Relaxed structures: In5AlAsSb5

One point defect at a time was put into In5AlAsSb5: Sb vacancy (site 3 of 5); In-on-Sb antisite (site 4 of 5). The perfect cell has 36 atoms. Its lattice was held, and the atoms relaxed.

In5AlAsSb5 (Cm), relaxed in r2SCAN:
{"group": "Cm", "cell": {"a": 15.04, "b": 4.54, "c": 12.816, "beta": 115.19}, "sites": [["Al", "2a", 0.3311, 0, 0.1648], ["As", "2a", 0.3351, 0.5, 0.7919], ["In", "2a", 0.1658, 0.5, 0.3302], ["In", "2a", 0.1779, 0.5, 0.8365], ["In", "2a", 0.3356, 0, 0.6785], ["In", "2a", 0.4932, 0.5, 0.9926], ["In", "2a", 0.4963, 0.5, 0.497], ["Sb", "2a", 0.0022, 0.5, 0.6299], ["Sb", "2a", 0.1693, 0, 0.4622], ["Sb", "2a", 0.1714, 0, 0.9642], ["Sb", "2a", 0.3316, 0.5, 0.2798], ["Sb", "2a", 0.4905, 0, 0.1224]]}

In5AlAsSb5 (Cm), relaxed in PBEsol:
{"group": "Cm", "cell": {"a": 14.972, "b": 4.517, "c": 12.759, "beta": 115.2}, "sites": [["Al", "2a", 0.3311, 0, 0.1647], ["As", "2a", 0.3352, 0.5, 0.7918], ["In", "2a", 0.1657, 0.5, 0.33], ["In", "2a", 0.178, 0.5, 0.8361], ["In", "2a", 0.3354, 0, 0.6787], ["In", "2a", 0.4931, 0.5, 0.9922], ["In", "2a", 0.4964, 0.5, 0.4969], ["Sb", "2a", 0.0022, 0.5, 0.6302], ["Sb", "2a", 0.1693, 0, 0.4625], ["Sb", "2a", 0.171, 0, 0.964], ["Sb", "2a", 0.3317, 0.5, 0.2802], ["Sb", "2a", 0.4909, 0, 0.1226]]}

A neutral Sb vacancy (site 3 of 5) in In5AlAsSb5 (Cm), 36-atom cell, relaxed in r2SCAN:
35
Lattice="7.5198 -6.81 0.0044 -7.5198 -6.81 -0.0044 5.4622 0 -11.5941" pbc="T T T"
In 5.607 -9.023 -11.559
In 5.607 -4.597 -11.559
In -1.96 -6.81 -11.507
Sb 2.758 -9.075 -11.163
Sb 10.202 -6.81 -11.242
Sb 2.758 -4.545 -11.163
In 9.448 -9.045 -9.68
In 1.871 -6.81 -9.684
In 9.448 -4.575 -9.68
As 6.84 -9.067 -9.205
As 6.84 -4.553 -9.205
As -0.744 -6.81 -9.148
In 6.181 -11.293 -7.838
In 6.291 -6.81 -7.823
In 6.181 -2.327 -7.838
Sb 3.402 -11.343 -7.259
Sb 3.461 -6.81 -7.316
Sb 3.402 -2.276 -7.259
In 2.663 -9.038 -5.78
In 2.663 -4.581 -5.78
In -4.318 -6.81 -5.514
Sb 7.787 -6.81 -5.359
Sb -0.145 -8.929 -5.281
Sb -0.145 -4.691 -5.281
In -0.615 -11.356 -3.932
In -0.615 -2.264 -3.932
In -1.605 -6.81 -3.789
Sb 4.109 -8.999 -3.321
Sb 4.109 -4.621 -3.321
Al 3.325 -6.81 -1.937
Al 3.464 -11.069 -1.799
Al 3.464 -2.551 -1.799
Sb 0.633 -6.81 -1.639
Sb 0.849 -11.367 -1.469
Sb 0.849 -2.253 -1.469

A neutral Sb vacancy (site 3 of 5) in In5AlAsSb5 (Cm), 36-atom cell, relaxed in PBEsol:
35
Lattice="7.4861 -6.7761 0.0041 -7.4861 -6.7761 -0.0041 5.4381 0 -11.5422" pbc="T T T"
In 5.628 -9 -11.514
In -1.921 -6.776 -11.513
In 5.628 -4.553 -11.514
Sb 2.783 -9.04 -11.16
Sb 10.175 -6.776 -11.194
Sb 2.783 -4.513 -11.16
In 9.413 -9.011 -9.656
In 1.906 -6.776 -9.676
In 9.413 -4.541 -9.656
As 6.823 -9.044 -9.138
As -0.725 -6.776 -9.132
As 6.823 -4.508 -9.138
In -1.303 -9.054 -7.755
In 6.24 -6.776 -7.808
In -1.303 -4.498 -7.755
Sb 3.424 -6.776 -7.275
Sb 3.384 -11.218 -7.22
Sb 3.384 -2.334 -7.22
In 2.594 -8.951 -5.679
In -4.461 -6.776 -5.652
In 2.594 -4.601 -5.679
Sb 7.678 -6.776 -5.325
Sb -0.222 -8.764 -5.145
Sb -0.222 -4.788 -5.145
In -0.6 -11.263 -3.881
In -0.6 -2.289 -3.881
In -1.992 -6.776 -3.5
Sb 4.105 -8.972 -3.278
Sb 4.105 -4.58 -3.278
Al -3.857 -9.051 -2.002
Al -3.857 -4.501 -2.002
Al 3.286 -6.776 -1.926
Sb 0.58 -6.776 -1.664
Sb 0.969 -11.318 -1.496
Sb 0.969 -2.234 -1.496

A neutral In-on-Sb antisite (site 4 of 5) in In5AlAsSb5 (Cm), 36-atom cell, relaxed in r2SCAN:
36
Lattice="7.5198 -6.81 0.0044 -7.5198 -6.81 -0.0044 5.4622 0 -11.5941" pbc="T T T"
In 5.468 -8.955 -11.48
In -1.974 -6.81 -11.517
In 5.468 -4.665 -11.48
Sb 2.648 -9.089 -11.173
Sb 10.251 -6.81 -11.184
Sb 2.648 -4.531 -11.173
In 9.394 -9.056 -9.692
In 1.882 -6.81 -9.694
In 9.394 -4.564 -9.692
As 6.792 -9.062 -9.166
As -0.718 -6.81 -9.182
As 6.792 -4.558 -9.166
In 6.174 -11.35 -7.872
In 6.174 -2.27 -7.872
In 6.181 -6.81 -7.837
Sb 3.403 -11.344 -7.305
Sb 3.409 -6.81 -7.308
Sb 3.403 -2.276 -7.305
In 2.77 -9.068 -5.756
In -4.774 -6.81 -5.787
In 2.77 -4.552 -5.756
Sb -0.021 -9.033 -5.37
Sb -0.021 -4.587 -5.37
Sb 7.488 -6.81 -5.329
In -0.648 -11.306 -3.844
In -0.648 -2.314 -3.844
In -0.717 -6.81 -3.744
Sb 4.111 -9.099 -3.263
Sb -3.505 -6.81 -3.264
Sb 4.111 -4.521 -3.263
Al -4.096 -9.089 -1.924
Al 3.524 -6.81 -1.946
Al -4.096 -4.531 -1.924
In 0.944 -6.81 -1.509
Sb 0.794 -11.277 -1.401
Sb 0.794 -2.343 -1.401

A neutral In-on-Sb antisite (site 4 of 5) in In5AlAsSb5 (Cm), 36-atom cell, relaxed in PBEsol:
36
Lattice="7.4861 -6.7761 0.0041 -7.4861 -6.7761 -0.0041 5.4381 0 -11.5422" pbc="T T T"
In -1.969 -6.776 -11.468
In 5.447 -8.906 -11.425
In 5.447 -4.647 -11.425
Sb 2.643 -9.046 -11.12
Sb 10.2 -6.776 -11.131
Sb 2.643 -4.507 -11.12
In 1.873 -6.776 -9.654
In 9.349 -9.012 -9.646
In 9.349 -4.541 -9.646
As 6.761 -9.016 -9.12
As -0.718 -6.776 -9.141
As 6.761 -4.536 -9.12
In 6.145 -11.295 -7.84
In 6.156 -6.776 -7.796
In 6.145 -2.258 -7.84
Sb 3.387 -11.285 -7.273
Sb 3.394 -6.776 -7.279
Sb 3.387 -2.267 -7.273
In -4.746 -6.776 -5.765
In 2.754 -9.02 -5.732
In 2.754 -4.532 -5.732
Sb -0.022 -8.985 -5.348
Sb 7.462 -6.776 -5.299
Sb -0.022 -4.568 -5.348
In -0.638 -11.248 -3.825
In -0.638 -2.304 -3.825
In -0.712 -6.776 -3.732
Sb 4.096 -9.054 -3.255
Sb -3.485 -6.776 -3.251
Sb 4.096 -4.498 -3.255
Al 3.511 -6.776 -1.948
Al -4.079 -4.507 -1.915
Al 3.407 -2.269 -1.911
In 0.932 -6.776 -1.499
Sb 0.784 -11.217 -1.389
Sb 0.784 -2.336 -1.389
